Relaxed structures: ZrV2C

Biaxial strain was applied to ZrV2C in the (010) plane. Positive strain is tensile. Indices refer to the conventional cell of the ordered crystal (Cmcm). The atoms and the rest of the lattice relaxed, so that the only stress is the imposed one.

ZrV2C (Cmcm), -2.4% biaxial strain in the (010) plane, relaxed in r2SCAN (VASP):
{"group": "Cmcm", "cell": {"a": 3.099, "b": 9.429, "c": 6.837}, "sites": [["C", "4c", 0, 0.2409, 0.25], ["V", "8f", 0, 0.3373, 0.5606], ["Zr", "4c", 0, 0.0431, 0.75]]}

ZrV2C (Cmcm), -2.4% biaxial strain in the (010) plane, relaxed in PBEsol (VASP):
{"group": "Cmcm", "cell": {"a": 3.066, "b": 9.353, "c": 6.787}, "sites": [["C", "4c", 0, 0.2402, 0.25], ["V", "8f", 0, 0.3377, 0.56], ["Zr", "4c", 0, 0.043, 0.75]]}

ZrV2C (Cmcm), -1.2% biaxial strain in the (010) plane, relaxed in r2SCAN (VASP):
{"group": "Cmcm", "cell": {"a": 3.137, "b": 9.333, "c": 6.921}, "sites": [["C", "4c", 0, 0.2398, 0.25], ["V", "8f", 0, 0.3377, 0.5605], ["Zr", "4c", 0, 0.0436, 0.75]]}

ZrV2C (Cmcm), -1.2% biaxial strain in the (010) plane, relaxed in PBEsol (VASP):
{"group": "Cmcm", "cell": {"a": 3.104, "b": 9.254, "c": 6.871}, "sites": [["C", "4c", 0, 0.239, 0.25], ["V", "8f", 0, 0.338, 0.56], ["Zr", "4c", 0, 0.0433, 0.75]]}

ZrV2C (Cmcm), +1.2% biaxial strain in the (010) plane, relaxed in r2SCAN (VASP):
{"group": "Cmcm", "cell": {"a": 3.213, "b": 9.167, "c": 7.089}, "sites": [["C", "4c", 0, 0.2383, 0.25], ["V", "8f", 0, 0.3383, 0.5602], ["Zr", "4c", 0, 0.0446, 0.75]]}

ZrV2C (Cmcm), +1.2% biaxial strain in the (010) plane, relaxed in PBEsol (VASP):
{"group": "Cmcm", "cell": {"a": 3.179, "b": 9.083, "c": 7.038}, "sites": [["C", "4c", 0, 0.2376, 0.25], ["V", "8f", 0, 0.3385, 0.5601], ["Zr", "4c", 0, 0.0442, 0.75]]}

ZrV2C (Cmcm), +2.4% biaxial strain in the (010) plane, relaxed in r2SCAN (VASP):
{"group": "Cmcm", "cell": {"a": 3.252, "b": 9.094, "c": 7.173}, "sites": [["C", "4c", 0, 0.2378, 0.25], ["V", "8f", 0, 0.3386, 0.5602], ["Zr", "4c", 0, 0.0452, 0.75]]}

ZrV2C (Cmcm), +2.4% biaxial strain in the (010) plane, relaxed in PBEsol (VASP):
{"group": "Cmcm", "cell": {"a": 3.217, "b": 9.008, "c": 7.121}, "sites": [["C", "4c", 0, 0.2371, 0.25], ["V", "8f", 0, 0.3387, 0.5601], ["Zr", "4c", 0, 0.0447, 0.75]]}

ZrV2C (Cmcm), +2.4% biaxial strain in the (010) plane, other dimensions held, relaxed in r2SCAN (VASP):
{"group": "Cmcm", "cell": {"a": 3.252, "b": 9.246, "c": 7.173}, "sites": [["C", "4c", 0, 0.2383, 0.25], ["V", "8f", 0, 0.3375, 0.5609], ["Zr", "4c", 0, 0.0447, 0.75]]}

ZrV2C (Cmcm), +2.4% biaxial strain in the (010) plane, other dimensions held, relaxed in PBEsol (VASP):
{"group": "Cmcm", "cell": {"a": 3.217, "b": 9.163, "c": 7.121}, "sites": [["C", "4c", 0, 0.2373, 0.25], ["V", "8f", 0, 0.3378, 0.5608], ["Zr", "4c", 0, 0.0444, 0.75]]}
